Relaxed structures: Ag2In2Se3Te

In Ag2In2Se3Te, one In atom in 8 was replaced by Zn or Ga. All runs used one cell of 32 atoms, in which the atoms and the lattice relaxed.

Ag2In2Se3Te (C2), relaxed in r2SCAN+D3(BJ):
{"group": "C2", "cell": {"a": 13.473, "b": 6.174, "c": 6.248, "beta": 116.83}, "sites": [["Ag", "4c", 0.133, 0.9982, 0.8692], ["In", "4c", 0.1272, 0.5187, 0.385], ["Se", "2b", 0, 0.759, 0.5], ["Se", "4c", 0.2497, 0.7641, 0.2596], ["Te", "2a", 0, 0.2528, 0]]}

Ag2In2Se3Te (C2), relaxed in PBE0+SOC:
{"group": "C2", "cell": {"a": 13.561, "b": 6.222, "c": 6.289, "beta": 116.78}, "sites": [["Ag", "4c", 0.1316, 0.9988, 0.8686], ["In", "4c", 0.1277, 0.5183, 0.3858], ["Se", "2b", 0, 0.7546, 0.5], ["Se", "4c", 0.2497, 0.7637, 0.2625], ["Te", "2a", 0, 0.2576, 0]]}

Zn substituting for In in Ag2In2Se3Te (C2), 1 in 8, relaxed in r2SCAN:
32
Lattice="2.8029 6.1612 -5.5664 -2.7983 6.149 5.555 13.5071 0.0049 0.0497" pbc="T T T"
Ag 14.108 6.198 -4.788
Se 5.47 4.7 -4.125
Se 12.093 7.72 -4.073
Zn 10.222 6.291 -3.358
Se 8.267 7.681 -2.802
Se 14.908 4.696 -2.74
In 6.187 6.294 -2.153
In 12.821 9.303 -2.154
In 12.807 3.254 -2.116
Se 10.798 4.768 -1.504
Se 4.106 1.622 -1.415
Se 4.136 7.779 -1.44
Ag 8.965 3.072 -0.651
Ag 2.175 6.152 -0.719
Ag 8.824 9.21 -0.747
Te 13.483 1.581 0.026
Te 6.751 4.631 0.019
Te 13.498 7.707 0.043
Te 6.818 10.883 0.138
Ag 11.339 6.085 0.708
Ag 4.679 9.255 0.705
Ag 4.615 3.03 0.798
Se 2.668 4.704 1.463
Se 9.416 7.781 1.452
In 0.642 3.194 2.147
In 0.651 9.344 2.146
In 7.4 6.276 2.175
Se 12.076 4.661 2.823
Se 5.356 7.772 2.805
In 3.346 6.24 3.493
Se 8.035 4.693 4.169
Ag -0.663 6.138 4.831

Zn substituting for In in Ag2In2Se3Te (C2), 1 in 8, relaxed in PBEsol:
32
Lattice="2.7634 6.0782 -5.4719 -2.7625 6.0718 5.4653 13.4689 0.001 0.1211" pbc="T T T"
Ag 14.046 6.109 -4.641
Se 5.452 4.633 -4.074
Se 12.044 7.602 -3.985
Zn 10.168 6.204 -3.253
Se 8.237 7.611 -2.715
Se 14.849 4.667 -2.619
In 6.154 6.217 -2.091
In 12.772 9.178 -2.059
In 12.754 3.211 -2.016
Se 10.734 4.704 -1.39
Se 4.096 7.674 -1.355
Se 4.068 1.593 -1.336
Ag 2.159 6.072 -0.694
Ag 8.802 9.091 -0.68
Ag 8.917 3.027 -0.603
Te 13.443 1.522 0.098
Te 6.731 4.537 0.054
Te 13.459 7.573 0.117
Te 6.802 10.711 0.185
Ag 4.668 9.136 0.727
Ag 4.611 2.989 0.811
Ag 11.314 6.012 0.767
Se 2.69 4.634 1.421
Se 9.414 7.675 1.448
In 0.65 3.153 2.122
In 0.658 9.227 2.126
In 7.389 6.194 2.188
Se 12.057 4.635 2.846
Se 5.352 7.704 2.796
In 3.351 6.155 3.463
Se 8.019 4.626 4.193
Ag -0.644 6.061 4.76

Zn substituting for In in Ag2In2Se3Te (C2), 1 in 8, relaxed in r2SCAN+D3(BJ):
32
Lattice="2.7896 6.1202 -5.5368 -2.7846 6.1075 5.5251 13.4318 0.0054 0.0443" pbc="T T T"
Ag 14.027 6.158 -4.767
Se 5.442 4.67 -4.108
Se 12.024 7.669 -4.058
Zn 10.164 6.249 -3.346
Se 8.225 7.634 -2.791
Se 14.826 4.674 -2.733
In 12.737 3.235 -2.109
In 6.157 6.251 -2.14
In 12.75 9.24 -2.143
Se 10.736 4.74 -1.5
Se 4.084 1.615 -1.405
Se 4.115 7.729 -1.431
Ag 8.924 3.048 -0.651
Ag 2.171 6.11 -0.717
Ag 8.781 9.148 -0.747
Te 13.409 1.564 0.018
Te 6.714 4.589 0.017
Te 13.422 7.646 0.038
Te 6.783 10.804 0.138
Ag 11.268 6.041 0.703
Ag 4.646 9.194 0.698
Ag 4.579 3.01 0.794
Se 9.365 7.731 1.435
Se 2.652 4.677 1.452
In 0.636 3.173 2.132
In 0.645 9.281 2.131
In 7.357 6.235 2.157
Se 12.007 4.635 2.803
Se 5.326 7.728 2.786
In 3.33 6.199 3.477
Se 7.988 4.663 4.148
Ag -0.653 6.096 4.803

Zn substituting for In in Ag2In2Se3Te (C2), 1 in 8, relaxed in HSE06:
32
Lattice="2.817 6.197 -5.6006 -2.8178 6.1828 5.5844 13.4767 -0.0009 -0.0062" pbc="T T T"
Ag 14.107 6.228 -4.864
Se 5.46 4.728 -4.148
Se 12.087 7.767 -4.141
Zn 10.213 6.323 -3.404
Se 14.88 4.691 -2.814
Se 8.244 7.717 -2.843
In 12.784 3.255 -2.176
In 6.179 6.327 -2.184
In 12.799 9.353 -2.227
Se 4.112 1.627 -1.454
Se 10.797 4.781 -1.548
Se 4.132 7.816 -1.475
Ag 8.794 9.28 -0.796
Ag 8.937 3.093 -0.698
Ag 2.154 6.186 -0.737
Te 13.459 1.597 -0.03
Te 6.732 4.672 -0.011
Te 13.465 7.77 -0.023
Te 6.786 10.951 0.099
Ag 11.318 6.133 0.671
Ag 4.655 9.305 0.691
Ag 4.606 3.05 0.777
Se 9.372 7.822 1.423
Se 2.642 4.727 1.466
In 0.636 3.203 2.155
In 7.375 6.304 2.15
In 0.639 9.392 2.151
Se 12.043 4.661 2.777
Se 5.33 7.787 2.787
In 3.323 6.267 3.488
Se 8.015 4.716 4.132
Ag -0.688 6.172 4.844

Ga substituting for In in Ag2In2Se3Te (C2), 1 in 8, relaxed in r2SCAN:
32
Lattice="2.8235 6.1888 -5.5916 -2.8205 6.1914 5.5961 13.4564 0.0033 -0.0281" pbc="T T T"
Ag 14.066 6.197 -4.861
Se 5.443 4.741 -4.179
Se 12.041 7.745 -4.124
Ga 10.185 6.303 -3.451
Se 1.43 4.726 -2.772
Se 8.283 7.697 -2.828
In 12.806 3.267 -2.214
In 6.163 6.29 -2.193
In 12.789 9.352 -2.176
Se 10.772 4.811 -1.599
Se 4.07 1.618 -1.452
Se 4.176 7.838 -1.462
Ag 8.851 9.276 -0.765
Ag 8.892 3.095 -0.73
Ag 2.244 6.186 -0.683
Te 13.386 1.611 -0.044
Te 6.722 4.667 -0.003
Te 0.032 7.737 0.011
Te 6.788 10.941 0.105
Ag 11.293 6.162 0.642
Ag 4.618 9.318 0.721
Ag 4.605 3.021 0.753
Se 9.367 7.829 1.426
Se 2.676 4.706 1.499
In 7.362 6.317 2.145
In 0.629 3.212 2.152
In 0.63 9.407 2.158
Se 11.997 4.665 2.729
Se 5.32 7.803 2.791
In 3.293 6.314 3.484
Se 8.002 4.733 4.13
Ag -0.76 6.185 4.815

Ga substituting for In in Ag2In2Se3Te (C2), 1 in 8, relaxed in PBEsol:
32
Lattice="2.7858 6.1166 -5.5 -2.7836 6.1191 5.5039 13.414 0.0024 0.0407" pbc="T T T"
Ag 14.003 6.124 -4.715
Se 5.426 4.682 -4.131
Se 12.006 7.654 -4.046
Ga 10.136 6.23 -3.349
Se 1.411 4.705 -2.725
Se 8.239 7.647 -2.746
In 12.756 3.224 -2.116
In 6.126 6.223 -2.131
In 12.742 9.251 -2.086
Se 10.71 4.743 -1.478
Se 4.032 1.589 -1.373
Se 4.126 7.742 -1.378
Ag 8.849 3.06 -0.677
Ag 2.214 6.114 -0.669
Ag 8.817 9.17 -0.711
Te 13.348 1.55 0.028
Te 6.697 4.579 0.032
Te 0.03 7.617 0.009
Te 6.766 10.777 0.135
Ag 11.268 6.095 0.69
Ag 4.609 9.212 0.734
Ag 4.599 2.984 0.764
Se 2.696 4.642 1.445
Se 9.365 7.732 1.413
In 0.639 3.177 2.128
In 0.64 9.299 2.135
In 7.35 6.245 2.156
Se 11.978 4.654 2.749
Se 5.316 7.75 2.777
In 3.3 6.238 3.442
Se 7.978 4.674 4.155
Ag -0.73 6.112 4.747

Ga substituting for In in Ag2In2Se3Te (C2), 1 in 8, relaxed in r2SCAN+D3(BJ):
32
Lattice="2.8083 6.1487 -5.5624 -2.806 6.1516 5.5669 13.3715 0.0025 -0.0349" pbc="T T T"
Ag 13.971 6.152 -4.839
Se 5.409 4.715 -4.166
Se 11.967 7.696 -4.11
Ga 10.12 6.262 -3.441
Se 1.425 4.706 -2.753
Se 8.233 7.652 -2.816
In 12.73 3.247 -2.208
In 6.128 6.247 -2.183
In 12.71 9.289 -2.166
Se 10.703 4.78 -1.595
Se 4.154 7.793 -1.454
Se 4.042 1.609 -1.444
Ag 8.796 9.216 -0.768
Ag 8.85 3.075 -0.723
Ag 2.245 6.146 -0.677
Te 13.297 1.592 -0.051
Te 6.678 4.626 -0.006
Te 0.034 7.675 0.012
Te 6.742 10.862 0.102
Ag 11.214 6.118 0.63
Ag 4.567 2.995 0.748
Ag 4.579 9.256 0.718
Se 9.31 7.78 1.408
Se 2.662 4.676 1.487
In 0.622 3.192 2.137
In 7.312 6.277 2.126
In 0.622 9.347 2.143
Se 11.917 4.639 2.705
Se 5.285 7.762 2.776
In 3.272 6.274 3.466
Se 7.948 4.704 4.107
Ag -0.757 6.146 4.784

Ga substituting for In in Ag2In2Se3Te (C2), 1 in 8, relaxed in HSE06:
32
Lattice="2.8286 6.2062 -5.6036 -2.8251 6.2088 5.6083 13.4766 0.0039 -0.0296" pbc="T T T"
Ag 14.106 6.22 -4.872
Se 5.448 4.749 -4.173
Se 12.059 7.769 -4.124
Ga 10.204 6.321 -3.454
Se 1.43 4.716 -2.783
Se 8.288 7.706 -2.835
In 12.822 3.273 -2.22
In 6.168 6.305 -2.199
In 12.808 9.379 -2.185
Se 10.799 4.824 -1.605
Se 4.088 1.625 -1.465
Se 4.184 7.855 -1.478
Ag 8.859 9.304 -0.768
Ag 8.886 3.103 -0.747
Ag 2.223 6.205 -0.696
Te 13.413 1.634 -0.046
Te 6.736 4.701 -0.005
Te 0.027 7.781 0.011
Te 6.799 10.989 0.102
Ag 11.323 6.188 0.658
Ag 4.638 9.345 0.721
Ag 4.624 3.045 0.754
Se 9.37 7.851 1.442
Se 2.666 4.722 1.511
In 0.633 3.217 2.159
In 7.376 6.33 2.152
In 0.634 9.429 2.166
Se 12.019 4.659 2.74
Se 5.326 7.802 2.791
In 3.293 6.327 3.488
Se 8.021 4.745 4.127
Ag -0.762 6.205 4.829

Ga substituting for In in Ag2In2Se3Te (C2), 1 in 8, relaxed in PBE0+SOC:
32
Lattice="2.8248 6.1996 -5.5987 -2.8214 6.2024 5.6035 13.464 0.0038 -0.0269" pbc="T T T"
Ag 14.09 6.212 -4.865
Se 5.441 4.746 -4.168
Se 12.047 7.762 -4.118
Ga 10.194 6.315 -3.45
Se 1.428 4.71 -2.78
Se 8.278 7.698 -2.831
In 12.809 3.269 -2.215
In 6.161 6.299 -2.196
In 12.795 9.369 -2.18
Se 10.789 4.819 -1.602
Se 4.084 1.624 -1.464
Se 4.18 7.848 -1.476
Ag 8.852 9.293 -0.767
Ag 8.881 3.098 -0.745
Ag 2.223 6.197 -0.695
Te 13.401 1.632 -0.043
Te 6.73 4.695 -0.004
Te 0.028 7.773 0.011
Te 6.792 10.978 0.103
Ag 11.31 6.18 0.661
Ag 4.631 9.334 0.723
Ag 4.617 3.041 0.756
Se 9.362 7.844 1.443
Se 2.664 4.718 1.51
In 0.633 3.214 2.157
In 7.369 6.323 2.151
In 0.634 9.419 2.163
Se 12.008 4.654 2.74
Se 5.322 7.794 2.791
In 3.291 6.321 3.487
Se 8.015 4.741 4.125
Ag -0.758 6.198 4.823
